Relaxed structures: HfTiO4

In HfTiO4, one Ti atom in 4 was replaced by V or Bi. All runs used one cell of 24 atoms, in which the atoms and the lattice relaxed.

V substituting for Ti in HfTiO4 (P21212), 1 in 4, spin-polarized, relaxed in PBE (VASP):
24
Lattice="4.7254 -5.1257 0.0089 4.7311 5.131 -0.0031 -4.7248 -0.0093 5.6608" pbc="T T T"
Ti 2.359 0.017 0.413
V 7.161 -0.065 0.454
O 3.472 -3.448 0.701
O 1.245 -1.676 0.703
O 5.972 -1.659 0.706
O 3.457 1.666 0.706
O 3.396 -0.827 2.024
O 1.315 0.823 2.012
O 6.057 0.829 1.998
O 3.391 4.305 2.008
Hf 2.375 -2.571 2.358
Hf 2.341 2.558 2.353
Hf 0.002 -0.026 3.296
Hf 4.74 0.029 3.269
O 1.042 -1.745 3.64
O 3.688 1.754 3.629
O -1.022 1.739 3.652
O 1.014 3.4 3.653
O 1.094 -4.248 4.954
O -1.118 -0.891 4.952
O 3.542 -0.794 4.995
O 1.105 0.886 4.966
Ti 0.107 2.432 5.232
Ti -0.017 -2.571 5.254

Bi substituting for Ti in HfTiO4 (P21212), 1 in 4, spin-polarized, relaxed in PBE (VASP):
24
Lattice="4.8736 -5.227 0 4.7864 5.1462 0 -4.83 0.0404 5.7505" pbc="T T T"
Bi 7.245 -0.061 0.386
Ti 2.415 -0.02 0.386
O 1.323 -1.704 0.714
O 3.507 1.664 0.714
O 3.663 -3.355 0.816
O 6.041 -1.912 0.816
O 3.497 -0.789 2.034
O 1.333 0.748 2.034
O 6.155 0.932 2.093
O 3.462 4.174 2.093
Hf 2.455 -2.479 2.488
Hf 2.375 2.439 2.488
Hf 4.901 -0.06 3.332
Hf -0.071 0.02 3.332
O -1.134 1.731 3.653
O 1.09 3.455 3.653
O 1.082 -1.679 3.768
O 3.748 1.638 3.768
O 3.821 -1.098 4.84
O 1.009 1.058 4.84
O 1.158 -4.311 5.043
O -1.114 -0.876 5.043
Ti 0.022 -2.593 5.306
Ti -0.022 2.593 5.365
